Cu2LaSbO2SSe (Imm2)

This crystal was modelled from Cu2Bi2O2SSe (P4mm) by replacing Bi by Sb, then replacing 50% of the Sb by La in an ordered pattern.

HSE06: hybrid DFT (VASP), gave the structure
r2SCAN: meta-GGA DFT (VASP), relaxed for itself
SevenNet-l3i5+D3(BJ): machine-learned potential, relaxed for itself

Computing times, on virtual CPUs of a shared Intel Xeon server
Method | k-points | One run
HSE06 (VASP) | 3×3×3 | 33 min on 16 CPUs
r2SCAN (VASP) | 5×5×5 | 4.2 min on 12 CPUs
B3PW91 (VASP) | 3×3×3 | 8.8 min on 16 CPUs
SevenNet-l3i5+D3(BJ) | n/a | under 1 s on 1 CPU
One run is the wall time to compute the 16-atom cell from scratch, at fixed geometry with those k-points, plus any analysis of its bands, orbitals and charges, which differs between methods. Semilocal runs correct the energies, forces and stresses of HSE06 (VASP) for a coarse k-mesh, and a single run's time leaves them out.

Spin-orbit coupling is left out of the properties listed below, though the crystal holds Sb. The formation energy's elemental references include the S8 molecule. The HSE06 k-mesh is coarse, which can put its gap about 0.1 eV off.

data_Cu2LaSbO2SSe
_symmetry_space_group_name_H-M 'Imm2'
_symmetry_Int_Tables_number 44
_cell_length_a 5.481
_cell_length_b 5.526
_cell_length_c 17.647
_cell_angle_alpha 90
_cell_angle_beta 90
_cell_angle_gamma 90
loop_
_atom_site_label
_atom_site_fract_x
_atom_site_fract_y
_atom_site_fract_z
O1 0.2497 0.2336 0.4287
S1 0 0.5 0.0939
S2 0.5 0 0.0904
Cu1 0.2576 0.2513 0.1705
Se1 0 0 0.7635
Se2 0 0 0.2592
La1 0 0 0.0114
Sb1 0 0 0.4864
La2 0 0.5 0.3456
Sb2 0.5 0 0.3698

At 0 K, SevenNet-l3i5+D3(BJ) finds no imaginary vibration in a supercell of 64 atoms. Its HSE06 energy of mixing from Cu2Sb2O2SSe and Cu2La2O2SSe in the P4mm structure is −52 meV/atom.

Property | Method and value
Band gap (eV) | HSE06 gives 2.30, r2SCAN gives 1.53
Formation energy (eV/atom) | HSE06 gives −1.486, r2SCAN gives −1.532, SevenNet-l3i5+D3(BJ) gives −1.425
Volume per atom (Å³) | HSE06 gives 16.70, r2SCAN gives 16.70, SevenNet-l3i5+D3(BJ) gives 16.24
Bulk modulus (GPa) | SevenNet-l3i5+D3(BJ) gives 87

In HSE06 the gap is indirect; the valence edge is mainly Cu d and Se p.